Crystal record: ZrZn2Ge (P4/mmm)

This crystal was modelled from HfZn2Ga (P4/mmm) by replacing Ga by Ge, then replacing Hf by Zr.

The geometry is from PBEsol (VASP, 500 eV cutoff) under symmetry constraints. Single-point runs followed with r2SCAN (our DFT code). Values from the machine-learned potential SevenNet-0 and PBE (our DFT code) follow a separate relaxation.

Computing times, on virtual CPUs of a shared Intel Xeon (Granite Rapids) server
Method | k-points | One run
PBEsol (VASP) | 10×10×9 | not given
PBE (our DFT code) | 10×10×9 | 11 s on 1 CPU
r2SCAN (our DFT code) | 10×10×9 | 58 s on 1 CPU
SevenNet-0 | n/a | under 1 s on 1 CPU
One run is the wall time to compute the 4-atom cell from scratch, at fixed geometry with those k-points, plus any analysis of its bands, orbitals and charges, which differs between methods.

The density of states is a broadened average over interpolated bands, and can be 20% or more from the value at the Fermi level itself. The Fermi velocity is from interpolated bands, which at times puts it 10 to 20% too low.

Property | Method and value
Formation energy (eV/atom) | PBEsol gives −0.440, SevenNet-0 gives −0.443
Volume per atom (Å³) | PBEsol gives 16.09, SevenNet-0 gives 17.14, PBE gives 16.84
Bulk modulus (GPa) | SevenNet-0 gives 113
Density of states at E_F (states/eV per atom) | PBEsol gives 0.31, r2SCAN gives 0.28, PBE gives 0.35
Mean Fermi velocity (10⁵ m/s) | PBEsol gives 7.4, r2SCAN gives 8.1, PBE gives 6.9

It has no band gap in PBEsol.

At 0 K, SevenNet-0 finds no imaginary vibration in a supercell of 32 atoms.

data_ZrZn2Ge
_symmetry_space_group_name_H-M 'P4/mmm'
_symmetry_Int_Tables_number 123
_cell_length_a 3.93
_cell_length_b 3.93
_cell_length_c 4.167
_cell_angle_alpha 90
_cell_angle_beta 90
_cell_angle_gamma 90
loop_
_atom_site_label
_atom_site_fract_x
_atom_site_fract_y
_atom_site_fract_z
Zn1 0 0.5 0.5
Ge1 0 0 0
Zr1 0.5 0.5 0